Relaxed structures: Cu

Films of Cu with (111) faces were cut to different thicknesses. Each has the bulk's composition, and bare surfaces. The in-plane lattice was held at the bulk's, and all atoms relaxed.

The (111) surface of Cu (Fm-3m), 12.4 Å film, relaxed in PBEsol (VASP):
6
Lattice="2.5216 0 0 -1.2608 2.1838 0 0 0 23.2949" pbc="T T F"
Cu 0 1.456 6.521
Cu 1.261 0.728 8.565
Cu 0 0 10.62
Cu 0 1.456 12.675
Cu 1.261 0.728 14.73
Cu 0 0 16.774

The (111) surface of Cu (Fm-3m), 16.5 Å film, relaxed in PBEsol (VASP):
8
Lattice="2.5216 0 0 -1.2608 2.1838 0 0 0 27.4128" pbc="T T F"
Cu 0 1.456 6.532
Cu 1.261 0.728 8.573
Cu 0 0 10.622
Cu 0 1.456 12.675
Cu 1.261 0.728 14.737
Cu 0 0 16.791
Cu 0 1.456 18.84
Cu 1.261 0.728 20.881
